Relaxed structures: Sn3Si2GeO12

In Sn3Si2GeO12 at 2.5 GPa, every O atom was replaced by S or Se. Each began in the structure of Sn3Si2GeO12, and the atoms and the lattice relaxed at 2.5 GPa within its symmetry.

Sn3Si2GeS12 (P2), at 2.5 GPa, relaxed in PBE:
{"group": "P2", "cell": {"a": 7.143, "b": 5.86, "c": 10.145, "beta": 90.79}, "sites": [["Ge", "1c", 0.5, 0.4379, 0], ["S", "2e", 0.0578, 0.6755, 0.6874], ["S", "2e", 0.1455, 0.1236, 0.1656], ["S", "2e", 0.2196, 0.1891, 0.504], ["S", "2e", 0.2349, 0.6418, 0.0214], ["S", "2e", 0.4227, 0.1835, 0.8436], ["S", "2e", 0.448, 0.6893, 0.3205], ["Si", "2e", 0.1943, 0.7734, 0.2171], ["Sn", "1d", 0.5, 0.9601, 0.5], ["Sn", "2e", 0.132, 0.2747, 0.7293]]}

Sn3Si2GeS12 (P2), at 2.5 GPa, relaxed in r2SCAN:
{"group": "P2", "cell": {"a": 7.091, "b": 5.806, "c": 10.076, "beta": 90.84}, "sites": [["Ge", "1c", 0.5, 0.4365, 0], ["S", "2e", 0.0576, 0.6751, 0.6868], ["S", "2e", 0.1422, 0.1247, 0.1653], ["S", "2e", 0.2229, 0.1914, 0.5043], ["S", "2e", 0.237, 0.643, 0.0207], ["S", "2e", 0.4203, 0.1814, 0.8453], ["S", "2e", 0.4463, 0.688, 0.3211], ["Si", "2e", 0.1936, 0.7741, 0.2163], ["Sn", "1d", 0.5, 0.958, 0.5], ["Sn", "2e", 0.1332, 0.2751, 0.7286]]}

Sn3Si2GeSe12 (P2), at 2.5 GPa, relaxed in PBE:
{"group": "P2", "cell": {"a": 7.505, "b": 6.198, "c": 10.418, "beta": 90.57}, "sites": [["Ge", "1c", 0.5, 0.5658, 0], ["Se", "2e", 0.0654, 0.3212, 0.3232], ["Se", "2e", 0.1445, 0.8786, 0.8498], ["Se", "2e", 0.2129, 0.8153, 0.5025], ["Se", "2e", 0.2298, 0.3602, 0.9873], ["Se", "2e", 0.4394, 0.812, 0.1716], ["Se", "2e", 0.4524, 0.3145, 0.6814], ["Si", "2e", 0.1916, 0.2275, 0.7818], ["Sn", "1d", 0.5, 0.0355, 0.5], ["Sn", "2e", 0.1328, 0.72, 0.2679]]}
